Trigonal Cd2Mg4S5Se from first principles

This crystal was built from Cd2Zn4S5Se (P3m1; itself made from ZnS by substitution) by replacing Zn by Mg.

Method
The geometry is from r2SCAN (VASP, 500 eV cutoff) under symmetry constraints. Single-point runs followed with the hybrid HSE06 (VASP). Values from PBEsol (VASP) follow a separate relaxation.

Computing times, on virtual CPUs of a shared Intel Xeon server
Method | k-points | One run
r2SCAN (VASP) | 10×10×2 | not given
r2SCAN (GPAW) | 10×10×2 | 18 min on 8 CPUs
PBEsol (VASP) | 10×10×2 | not given
HSE06 (VASP) | 5×5×1 | not given
One run is the wall time to compute the 12-atom cell from scratch, at fixed geometry with those k-points, plus any analysis of its bands, orbitals and charges, which differs between methods.

The formation energy's elemental references include the S8 molecule.

Structure
The crystal is trigonal (P3m1). Its primitive cell in fractional coordinates:
a, b, c = 4.085, 4.085, 20.017 Å; α, β, γ = 90°, 90°, 120°
S 0.6667 0.3333 0.9628
S 0 0 0.8033
S 0.6667 0.3333 0.2824
S 0.3333 0.6667 0.6302
S 0.3333 0.6667 0.1228
Mg 0.6667 0.3333 0.8403
Mg 0 0 0.3201
Mg 0.6667 0.3333 0.1599
Mg 0.3333 0.6667 0.0008
Se 0 0 0.4485
Cd 0 0 0.6756
Cd 0.3333 0.6667 0.5034

Properties
Band gap (eV): r2SCAN gives 1.79, HSE06 gives 2.27, PBEsol gives 1.26
Formation energy (eV/atom): r2SCAN gives −1.341, PBEsol gives −1.123
Volume per atom (Å³): r2SCAN gives 24.10, PBEsol gives 23.86
Harmonic-mean electron mass (m_e): r2SCAN gives 0.268, PBEsol gives 0.211
Harmonic-mean hole mass (m_e): r2SCAN gives 0.51, PBEsol gives 0.44

In r2SCAN the gap is direct; the valence edge is mainly Se p; the conduction edge is mainly Cd s and S s.

Stability
At 0 K, the machine-learned potential PET-OMat-S finds no imaginary vibration in a supercell of 48 atoms.